Relaxed structures: Bi2Sb2Se3Te3

Films of Bi2Sb2Se3Te3 with (010) faces were cut to different thicknesses. Each has the bulk's composition, and bare surfaces. Indices refer to the conventional cell of the ordered crystal (Cm). The in-plane lattice was held at the bulk's, and all atoms relaxed.

Bi2Sb2Se3Te3 (Cm), relaxed in PBE (VASP):
{"group": "Cm", "cell": {"a": 21.263, "b": 4.257, "c": 7.397, "beta": 96.02}, "sites": [["Bi", "2a", 0.0882, 0, 0.6827], ["Bi", "2a", 0.4085, 0, 0.7932], ["Sb", "2a", 0.099, 0.5, 0.2019], ["Sb", "2a", 0.4046, 0.5, 0.3198], ["Se", "2a", 0.1671, 0, 0.3761], ["Se", "2a", 0.3327, 0.5, 0.6053], ["Se", "2a", 0.4985, 0, 0.4999], ["Te", "2a", 0.0013, 0, 0.0061], ["Te", "2a", 0.1745, 0.5, 0.8895], ["Te", "2a", 0.3257, 0, 0.1256]]}

The (010) surface of Bi2Sb2Se3Te3 (Cm), 4.2 Å film, relaxed in PBE (VASP):
20
Lattice="7.396 0.018 0 -2.3033 21.1395 0 0 0 15.1032" pbc="T T F"
Te 6.216 10.541 5.477
Bi 1.83 8.763 5.643
Se 4.074 7.117 5.769
Sb 3.243 12.537 5.779
Se 1.068 14.061 5.949
Te 0.389 6.947 7.327
Sb 5.412 8.574 7.393
Se 2.572 10.646 7.508
Bi -0.31 12.441 7.538
Te 4.666 14.171 7.536
Se 3.724 0.076 7.595
Bi 0.841 1.871 7.565
Te 5.818 3.601 7.568
Sb 4.261 19.144 7.71
Te -0.762 17.516 7.776
Se 2.219 3.491 9.154
Sb 4.395 1.968 9.324
Se 2.923 17.687 9.334
Bi 0.678 19.332 9.46
Te 5.065 21.111 9.626

The (010) surface of Bi2Sb2Se3Te3 (Cm), 6.3 Å film, relaxed in PBE (VASP):
30
Lattice="7.396 0.018 0 -2.3033 21.1395 0 0 0 17.2065" pbc="T T F"
Te -1.019 17.723 6.236
Te 6.017 3.572 6.406
Te -0.568 10.545 6.447
Bi 1.103 1.677 6.49
Se 3.293 8.297 6.513
Se 1.888 14.141 6.473
Sb 3.899 18.928 6.484
Se 3.676 0.056 6.617
Sb 4.074 12.934 6.591
Bi 0.696 8.001 7.044
Sb 4.55 1.582 8.603
Se 2.095 3.115 8.603
Te 6.28 5.247 8.603
Sb 4.807 8.957 8.603
Se 3.342 11.26 8.603
Bi 0.474 12.596 8.603
Te 5.501 14.567 8.603
Se 2.842 17.637 8.603
Bi 0.306 19.155 8.603
Te 4.924 20.939 8.603
Bi 0.696 8.001 10.163
Se 3.676 0.056 10.589
Sb 4.074 12.934 10.615
Bi 1.103 1.677 10.716
Se 3.293 8.297 10.693
Se 1.888 14.141 10.733
Sb 3.899 18.928 10.723
Te 6.017 3.572 10.8
Te -0.568 10.545 10.759
Te -1.019 17.723 10.97

The (010) surface of Bi2Sb2Se3Te3 (Cm), 8.4 Å film, relaxed in PBE (VASP):
40
Lattice="7.396 0.018 0 -2.3033 21.1395 0 0 0 19.3097" pbc="T T F"
Bi 0.994 1.949 5.246
Te 5.914 3.62 5.231
Te -0.937 17.562 5.164
Se 3.702 0.104 5.3
Sb 4.077 19.152 5.283
Sb 4.562 1.961 7.047
Se 2.843 17.648 6.958
Se 2.279 3.461 7.061
Bi 0.483 19.222 7.069
Te 5.05 21.129 7.194
Te 6.241 10.501 7.586
Bi 1.75 8.707 7.674
Sb 3.356 12.527 7.699
Se 1.202 14.05 7.665
Se 4.005 7.054 7.786
Te 4.738 14.239 9.431
Te 0.341 6.954 9.498
Sb 5.269 8.538 9.476
Se 2.591 10.632 9.487
Bi -0.139 12.583 9.5
Se 3.742 0.062 9.823
Bi 1.012 2.013 9.81
Te -0.811 17.523 9.812
Sb 4.117 19.107 9.833
Te 5.89 3.67 9.879
Se 2.854 17.624 11.524
Sb 4.507 1.957 11.611
Se 2.354 3.48 11.644
Bi 0.598 19.277 11.636
Te 5.089 21.07 11.724
Te 6.202 10.559 12.116
Bi 1.635 8.652 12.241
Se 1.128 14.031 12.249
Sb 3.411 12.53 12.263
Se 3.995 7.078 12.352
Sb 5.229 8.583 14.027
Se 2.551 10.674 14.01
Te 0.215 6.993 14.145
Bi -0.158 12.519 14.063
Te 4.762 14.189 14.079
